Relaxed structures: WSSe

In WSSe, one S atom in 8 was replaced by N, Br or I. All runs used one cell of 24 atoms, in which the atoms and the lattice relaxed.

N substituting for S in WSSe (P-6m2), 1 in 8, relaxed in r2SCAN+D3(BJ) (VASP):
{"group": "P3m1", "cell": {"a": 6.433, "c": 12.686}, "sites": [["N", "1a", 0, 0, 0.0711], ["S", "1a", 0, 0, 0.8589], ["S", "3d", 0.5009, 0.0019, 0.1135], ["S", "3d", 0.5011, 0.0022, 0.8732], ["Se", "1b", "1/3", "2/3", 0.3532], ["Se", "1b", "1/3", "2/3", 0.6209], ["Se", "3d", 0.3322, 0.1661, 0.3533], ["Se", "3d", 0.3342, 0.1671, 0.6208], ["W", "1a", 0, 0, 0.4876], ["W", "1b", "1/3", "2/3", 0.9936], ["W", "3d", 0.0001, 0.5, 0.4868], ["W", "3d", 0.3153, 0.1577, 0.9923]]}

N substituting for S in WSSe (P-6m2), 1 in 8, relaxed in rev-vdW-DF2 (VASP):
{"group": "P3m1", "cell": {"a": 6.439, "c": 12.698}, "sites": [["N", "1a", 0, 0, 0.0716], ["S", "1a", 0, 0, 0.8583], ["S", "3d", 0.5009, 0.0019, 0.1146], ["S", "3d", 0.5011, 0.0021, 0.8722], ["Se", "1b", "1/3", "2/3", 0.3515], ["Se", "1b", "1/3", "2/3", 0.6224], ["Se", "3d", 0.3321, 0.166, 0.3516], ["Se", "3d", 0.3343, 0.1672, 0.6224], ["W", "1a", 0, 0, 0.4876], ["W", "1b", "1/3", "2/3", 0.9936], ["W", "3d", 0, 0.5, 0.4867], ["W", "3d", 0.316, 0.158, 0.9925]]}

Br substituting for S in WSSe (P-6m2), 1 in 8, relaxed in r2SCAN+D3(BJ) (VASP):
{"group": "P3m1", "cell": {"a": 6.496, "c": 12.814}, "sites": [["Br", "1a", 0, 0, 0.1258], ["S", "1a", 0, 0, 0.8709], ["S", "3d", 0.0005, 0.5002, 0.1044], ["S", "3d", 0.5005, 0.001, 0.8635], ["Se", "1b", "1/3", "2/3", 0.3572], ["Se", "1b", "1/3", "2/3", 0.6206], ["Se", "3d", 0.333, 0.1665, 0.6205], ["Se", "3d", 0.3342, 0.1671, 0.3577], ["W", "1a", 0, 0, 0.4888], ["W", "1b", "1/3", "2/3", 0.9845], ["W", "3d", 0.0004, 0.5002, 0.4891], ["W", "3d", 0.3459, 0.1729, 0.9839]]}

Br substituting for S in WSSe (P-6m2), 1 in 8, relaxed in rev-vdW-DF2 (VASP):
{"group": "P3m1", "cell": {"a": 6.491, "c": 12.838}, "sites": [["Br", "1a", 0, 0, 0.1278], ["S", "1a", 0, 0, 0.8688], ["S", "3d", 0.0006, 0.5003, 0.1057], ["S", "3d", 0.5006, 0.0012, 0.8623], ["Se", "1b", "1/3", "2/3", 0.3555], ["Se", "1b", "1/3", "2/3", 0.6224], ["Se", "3d", 0.333, 0.1665, 0.6221], ["Se", "3d", 0.3343, 0.1672, 0.3561], ["W", "1a", 0, 0, 0.4887], ["W", "1b", "1/3", "2/3", 0.9845], ["W", "3d", 0.0006, 0.5003, 0.4891], ["W", "3d", 0.3439, 0.172, 0.9838]]}

I substituting for S in WSSe (P-6m2), 1 in 8, relaxed in r2SCAN+D3(BJ) (VASP):
{"group": "P3m1", "cell": {"a": 6.508, "c": 13.007}, "sites": [["I", "1a", 0, 0, 0.1353], ["S", "1a", 0, 0, 0.8684], ["S", "3d", 0.5, 0, 0.0979], ["S", "3d", 0.5, 0, 0.8607], ["Se", "1b", "1/3", "2/3", 0.3622], ["Se", "1b", "1/3", "2/3", 0.622], ["Se", "3d", 0.3327, 0.1664, 0.6216], ["Se", "3d", 0.3353, 0.1676, 0.3632], ["W", "1a", 0, 0, 0.4917], ["W", "1b", "1/3", "2/3", 0.9803], ["W", "3d", 0.0008, 0.5004, 0.4924], ["W", "3d", 0.3455, 0.1727, 0.9792]]}

I substituting for S in WSSe (P-6m2), 1 in 8, relaxed in rev-vdW-DF2 (VASP):
{"group": "P3m1", "cell": {"a": 6.505, "c": 13.038}, "sites": [["I", "1a", 0, 0, 0.1368], ["S", "1a", 0, 0, 0.8665], ["S", "3d", 0.5, 0, 0.0991], ["S", "3d", 0.5001, 0.0002, 0.8596], ["Se", "1b", "1/3", "2/3", 0.3606], ["Se", "1b", "1/3", "2/3", 0.6237], ["Se", "3d", 0.3328, 0.1664, 0.6231], ["Se", "3d", 0.3354, 0.1677, 0.3617], ["W", "1a", 0, 0, 0.4917], ["W", "1b", "1/3", "2/3", 0.9802], ["W", "3d", 0.0011, 0.5006, 0.4925], ["W", "3d", 0.3438, 0.1719, 0.9791]]}
